Relaxed structures: SnBiSbTe4

One point defect at a time was put into a sheet of SnBiSbTe4: Bi-on-Sn antisite; Te vacancy (next to 3 Bi and 3 Sn); Te-on-Bi antisite. The perfect cell has 28 atoms. Its lattice was held, and the atoms relaxed.

A neutral Bi-on-Sn antisite in a sheet of SnBiSbTe4, 28-atom cell, spin-polarized, relaxed in PBE (VASP):
28
Lattice="8.8232 0 0 -4.4116 7.6411 0 0 0 24.1775" pbc="T T F"
Te 0 0 6.491
Te 4.412 0.047 6.475
Te 2.246 3.797 6.475
Te 6.577 3.797 6.475
Sb 0 5.094 8.004
Sb 2.207 1.274 8.122
Sb 6.616 1.274 8.122
Sb 4.412 5.092 8.122
Te 4.412 2.547 10.095
Te 0 2.565 10.098
Te -2.19 6.358 10.098
Te 2.19 6.358 10.098
Bi 0 0 11.979
Sn 4.412 -0.001 11.989
Sn -2.205 3.821 11.989
Sn 2.205 3.821 11.989
Te 2.222 1.283 13.889
Te 6.601 1.283 13.889
Te 0 5.094 13.893
Te 4.412 5.076 13.889
Bi 0 2.544 15.976
Bi -2.208 6.369 15.976
Bi 2.208 6.369 15.976
Bi 4.412 2.547 16.094
Te 0 0 17.696
Te -2.171 3.84 17.715
Te 2.171 3.84 17.715
Te 0 7.601 17.715

A neutral Te vacancy (next to 3 Bi and 3 Sn) in a sheet of SnBiSbTe4, 28-atom cell, relaxed in PBE (VASP):
27
Lattice="8.8232 0 0 -4.4116 7.6411 0 0 0 24.1775" pbc="T T F"
Te -2.206 3.821 6.526
Te 2.206 3.832 6.538
Te 0.01 7.636 6.538
Te 4.402 7.636 6.538
Sb 2.206 1.274 8.156
Sb 6.617 1.29 8.161
Sb -0.014 5.086 8.161
Sb 4.426 5.086 8.161
Te 0 2.547 10.123
Te 4.412 2.547 10.123
Te -2.206 6.367 10.123
Te 2.206 6.368 10.288
Sn 0.037 0.022 12.029
Sn 4.374 0.022 12.029
Sn -2.206 3.821 12.024
Sn 2.206 3.777 12.029
Te 6.617 1.259 13.88
Te 0.013 5.102 13.88
Te 4.399 5.102 13.88
Bi 0.12 2.478 15.863
Bi 4.291 2.478 15.863
Bi -2.206 6.506 15.863
Bi 2.206 6.368 15.976
Te -2.206 3.821 17.407
Te 0.02 0.011 17.667
Te 4.392 0.011 17.667
Te 2.206 3.798 17.667

A neutral Te-on-Bi antisite in a sheet of SnBiSbTe4, 28-atom cell, spin-polarized, relaxed in PBE (VASP):
28
Lattice="8.8232 0 0 -4.4116 7.6411 0 0 0 24.1775" pbc="T T F"
Te 4.412 0 6.439
Te 2.217 3.827 6.464
Te 6.606 3.827 6.464
Te 4.412 7.628 6.464
Sb 2.192 1.281 8.046
Sb 6.631 1.281 8.046
Sb 0 5.079 8.046
Sb 4.412 5.094 8.219
Te 0 2.547 10.06
Te 4.412 2.537 10.079
Te -2.197 6.373 10.079
Te 2.197 6.373 10.079
Sn 2.228 3.833 11.875
Sn 6.596 3.833 11.875
Sn 4.412 7.616 11.875
Sn 4.412 0 12.238
Te 4.412 5.094 13.824
Te 2.155 1.303 13.909
Te 6.668 1.303 13.909
Te 0 5.035 13.909
Bi 4.412 2.507 15.816
Bi -2.171 6.388 15.816
Bi 2.171 6.388 15.816
Te 0 2.547 16.822
Te 4.412 0 17.603
Te 2.422 3.946 17.757
Te 6.401 3.946 17.757
Te 4.412 7.391 17.757
